Relaxed structures: PbSiGe2

In PbSiGe2, one Pb atom in 8 was replaced by Ga or Sb. All runs used one cell of 32 atoms, in which the atoms and the lattice relaxed.

PbSiGe2 (Pmm2), relaxed in PBE (VASP):
{"group": "Pmm2", "cell": {"a": 4.206, "b": 4.246, "c": 6.09}, "sites": [["Ge", "1a", 0, 0, 0.5263], ["Ge", "1b", 0, 0.5, 0.7555], ["Pb", "1c", 0.5, 0, 0.2431], ["Si", "1d", 0.5, 0.5, 0.9751]]}

PbSiGe2 (Pmm2), relaxed in r2SCAN (VASP):
{"group": "Pmm2", "cell": {"a": 4.165, "b": 4.201, "c": 6.026}, "sites": [["Ge", "1a", 0, 0, 0.5267], ["Ge", "1b", 0, 0.5, 0.7545], ["Pb", "1c", 0.5, 0, 0.245], ["Si", "1d", 0.5, 0.5, 0.9738]]}

Ga substituting for Pb in PbSiGe2 (Pmm2), 1 in 8, relaxed in PBE (VASP):
{"group": "Fmm2", "cell": {"a": 16.653, "b": 16.87, "c": 12.117}, "sites": [["Ga", "4a", 0, 0, 0.5072], ["Ge", "8d", 0.113, 0, 0.3714], ["Ge", "8d", 0.1259, 0, 0.8608], ["Ge", "16e", 0.1235, 0.1241, 0.744], ["Ge", "16e", 0.1241, 0.2494, 0.86], ["Ge", "16e", 0.1242, 0.1229, 0.2504], ["Pb", "4a", 0, 0, 0.0038], ["Pb", "8b", 0.25, 0.25, 0.0043], ["Pb", "8c", 0, 0.2475, 0.5055], ["Pb", "8d", 0.2466, 0, 0.5008], ["Si", "8c", 0, 0.116, 0.6282], ["Si", "8c", 0, 0.1259, 0.1381], ["Si", "16e", 0.2492, 0.1236, 0.1383]]}

Ga substituting for Pb in PbSiGe2 (Pmm2), 1 in 8, relaxed in r2SCAN (VASP):
{"group": "Fmm2", "cell": {"a": 16.516, "b": 16.673, "c": 11.973}, "sites": [["Ga", "4a", 0, 0, 0.5051], ["Ge", "8d", 0.1135, 0, 0.372], ["Ge", "8d", 0.1259, 0, 0.8606], ["Ge", "16e", 0.1233, 0.124, 0.7441], ["Ge", "16e", 0.1239, 0.2491, 0.86], ["Ge", "16e", 0.1241, 0.123, 0.2512], ["Pb", "4a", 0, 0, 0.0026], ["Pb", "8b", 0.25, 0.25, 0.0028], ["Pb", "8c", 0, 0.2475, 0.5046], ["Pb", "8d", 0.2469, 0, 0.5], ["Si", "8c", 0, 0.1152, 0.6281], ["Si", "8c", 0, 0.1258, 0.1391], ["Si", "16e", 0.2491, 0.1237, 0.1393]]}

Sb substituting for Pb in PbSiGe2 (Pmm2), 1 in 8, relaxed in PBE (VASP):
{"group": "Fmm2", "cell": {"a": 16.797, "b": 17.075, "c": 12.153}, "sites": [["Ge", "8d", 0.1253, 0, 0.8613], ["Ge", "8d", 0.1259, 0, 0.3638], ["Ge", "16e", 0.1238, 0.1261, 0.2488], ["Ge", "16e", 0.1247, 0.2486, 0.8604], ["Ge", "16e", 0.1255, 0.1235, 0.7463], ["Pb", "4a", 0, 0, 0.004], ["Pb", "8b", 0.25, 0.25, 0.0034], ["Pb", "8c", 0, 0.2499, 0.0023], ["Pb", "8d", 0.2487, 0, 0.0064], ["Sb", "4a", 0, 0, 0.5029], ["Si", "8c", 0, 0.1236, 0.6346], ["Si", "8c", 0, 0.1255, 0.1375], ["Si", "16e", 0.249, 0.1252, 0.1382]]}

Sb substituting for Pb in PbSiGe2 (Pmm2), 1 in 8, relaxed in r2SCAN (VASP):
{"group": "Fmm2", "cell": {"a": 16.626, "b": 16.901, "c": 12.028}, "sites": [["Ge", "8d", 0.1252, 0, 0.8609], ["Ge", "8d", 0.1253, 0, 0.3635], ["Ge", "16e", 0.1238, 0.1261, 0.2493], ["Ge", "16e", 0.1249, 0.2487, 0.8601], ["Ge", "16e", 0.1255, 0.1235, 0.7468], ["Pb", "4a", 0, 0, 0.0031], ["Pb", "8b", 0.25, 0.25, 0.0026], ["Pb", "8c", 0, 0.2499, 0.0012], ["Pb", "8d", 0.2489, 0, 0.0052], ["Sb", "4a", 0, 0, 0.5031], ["Si", "8c", 0, 0.1234, 0.6351], ["Si", "8c", 0, 0.1256, 0.1382], ["Si", "16e", 0.249, 0.1251, 0.1389]]}
